Relaxed structures: MnNi3O4

Biaxial strain was applied to MnNi3O4 in the (001) plane. Positive strain is tensile. The atoms and the rest of the lattice relaxed, so that the only stress is the imposed one.

MnNi3O4 (P2/m), -1% biaxial strain in the (001) plane, spin-polarized, relaxed in PBEsol:
{"group": "P2/m", "cell": {"a": 2.944, "b": 5.813, "c": 4.203, "beta": 90.24}, "sites": [["Mn", "1a", 0, 0, 0], ["Ni", "1b", 0, 0.5, 0], ["Ni", "2l", 0.5, 0.2533, 0.5], ["O", "1c", 0, 0, 0.5], ["O", "1f", 0, 0.5, 0.5], ["O", "2j", 0.5, 0.2528, 0]]}

MnNi3O4 (P2/m), +1% biaxial strain in the (001) plane, spin-polarized, relaxed in PBEsol:
{"group": "P2/m", "cell": {"a": 3.004, "b": 5.93, "c": 4.125, "beta": 90.17}, "sites": [["Mn", "1a", 0, 0, 0], ["Ni", "1b", 0, 0.5, 0], ["Ni", "2l", 0.5, 0.2549, 0.5], ["O", "1c", 0, 0, 0.5], ["O", "1f", 0, 0.5, 0.5], ["O", "2j", 0.5, 0.2544, 0]]}

MnNi3O4 (P2/m), +2% biaxial strain in the (001) plane, spin-polarized, relaxed in PBEsol:
{"group": "P2/m", "cell": {"a": 3.034, "b": 5.989, "c": 4.091, "beta": 90.14}, "sites": [["Mn", "1a", 0, 0, 0], ["Ni", "1b", 0, 0.5, 0], ["Ni", "2l", 0.5, 0.2557, 0.5], ["O", "1c", 0, 0, 0.5], ["O", "1f", 0, 0.5, 0.5], ["O", "2j", 0.5, 0.2546, 0]]}

MnNi3O4 (P2/m), +2% biaxial strain in the (001) plane, other dimensions held, spin-polarized, relaxed in PBEsol:
{"group": "P2/m", "cell": {"a": 3.034, "b": 5.989, "c": 4.161, "beta": 90.21}, "sites": [["Mn", "1a", 0, 0, 0], ["Ni", "1b", 0, 0.5, 0], ["Ni", "2l", 0.5, 0.2552, 0.5], ["O", "1c", 0, 0, 0.5], ["O", "1f", 0, 0.5, 0.5], ["O", "2j", 0.5, 0.2548, 0]]}
